LaAuIn2Si (Imm2)

This crystal was derived from LaPdGa2Si (Imm2) by replacing Ga by In, then replacing Pd by Au.

We optimised the atoms and lattice with plane-wave r2SCAN in our DFT code, keeping the symmetry. For comparison we relaxed it with PBEsol (our DFT code) and the machine-learned potential MACE-MPA-0.

Computing times, on virtual CPUs of a shared Intel Xeon server
Method | k-points | One run
r2SCAN (our DFT code) | 9×9×9 | 2.5 min on 1 CPU
PBEsol (our DFT code) | 9×9×9 | 1.7 min on 1 CPU
MS1 (VASP) | 9×9×9 | not given
r2SCAN (our DFT code, second run) | 9×9×9 | 6.6 min on 1 CPU
HISS (our DFT code) | 7×7×7 | 74 s on 4 CPUs
HSE06 (our DFT code) | 7×7×7 | 70 s on 4 CPUs
MACE-MPA-0 | n/a | under 1 s on 1 CPU
One run is the wall time to compute the 5-atom cell from scratch, at fixed geometry with those k-points, plus any analysis of its bands, orbitals and charges, which differs between methods.

A machine-learned potential finds that this structure, once disturbed, distorts and gains at least 35 meV per atom. The density of states is a broadened average over interpolated bands, and can be 20% or more from the value at the Fermi level itself.

The crystal is orthorhombic (Imm2). Its primitive cell in extended XYZ format, in Å:
5
Lattice="-4.6574 0 0 0 4.522 0 2.3287 -2.261 -5.5232" pbc="T T T"
Si -2.329 2.261 -1.331
In 0 0 -4.295
In 0 2.261 -2.669
Au -2.329 0 -2.582
La 0 0 -0.041

At 0 K, r2SCAN finds it unstable, with imaginary vibration at the zone centre (down to 57i cm⁻¹).

Method | Formation energy (eV/atom) | Volume per atom (Å³) | Density of states at E_F (states/eV per atom) | Highest phonon at Γ (cm⁻¹)
r2SCAN | −0.474 | 23.26 | 0.26 | 323
PBEsol | −0.434 | 22.56 | 0.31 | 332
MACE-MPA-0 | −0.403 | 23.64 | n/a | 275

It has no band gap in r2SCAN. It has none in HISS or HSE06 either.